Relaxed structures: RuNi3Si8

One point defect at a time was put into RuNi3Si8: Si vacancy (next to 2 Ni, 2 Ru and 6 Si); Ni interstitial. The perfect cell has 24 atoms. Its lattice was held, and the atoms relaxed.

RuNi3Si8 (Cmmm), relaxed in PBE (VASP):
{"group": "Cmmm", "cell": {"a": 7.814, "b": 10.956, "c": 3.88}, "sites": [["Ni", "2c", 0, 0.5, 0.5], ["Ni", "4e", 0.25, 0.25, 0], ["Ru", "2d", 0, 0, 0.5], ["Si", "4i", 0, 0.1305, 0], ["Si", "4i", 0, 0.3735, 0], ["Si", "8q", 0.2473, 0.3728, 0.5]]}

A neutral Si vacancy (next to 2 Ni, 2 Ru and 6 Si) in RuNi3Si8 (Cmmm), 24-atom cell, relaxed in PBE (VASP):
23
Lattice="0 0 7.7594 3.9069 -5.478 3.8797 3.9069 5.478 3.8797" pbc="T T T"
Si 1.959 -1.401 1.964
Si 3.907 -4.153 3.88
Si 3.907 -1.455 3.88
Si 3.907 1.403 3.88
Si 3.907 4.121 3.88
Si 1.959 -1.401 5.795
Ni 3.907 -0.037 5.795
Si 2.004 1.399 5.8
Si 5.81 1.399 5.8
Ru 3.907 -5.459 5.896
Si 3.907 -3.955 7.759
Ni 1.941 -2.686 7.759
Ni 5.873 -2.686 7.759
Si 3.907 -1.352 7.759
Si 3.907 1.356 7.759
Ni 1.971 2.7 7.759
Ni 5.843 2.7 7.759
Ru 3.907 -5.459 9.623
Si 5.855 -1.401 9.724
Ni 3.907 -0.037 9.724
Si 2.004 1.399 9.719
Si 5.81 1.399 9.719
Si 5.855 -1.401 13.554

A neutral Ni interstitial in RuNi3Si8 (Cmmm), 24-atom cell, relaxed in PBE (VASP):
{"group": "Imm2", "cell": {"a": 7.759, "b": 10.956, "c": 7.814}, "sites": [["Ni", "2b", 0, 0.5, 0.7725], ["Ni", "4c", 0.2475, 0, 0.5009], ["Ni", "4d", 0, 0.2424, 0.7471], ["Ni", "4d", 0, 0.2478, 0.244], ["Ru", "4c", 0.2364, 0.5, 0.5074], ["Si", "4d", 0, 0.1233, 0.9979], ["Si", "4d", 0, 0.1244, 0.4951], ["Si", "4d", 0, 0.359, 0.4897], ["Si", "4d", 0, 0.366, 0.0058], ["Si", "8e", 0.2444, 0.1328, 0.2522], ["Si", "8e", 0.2473, 0.3753, 0.2477]]}
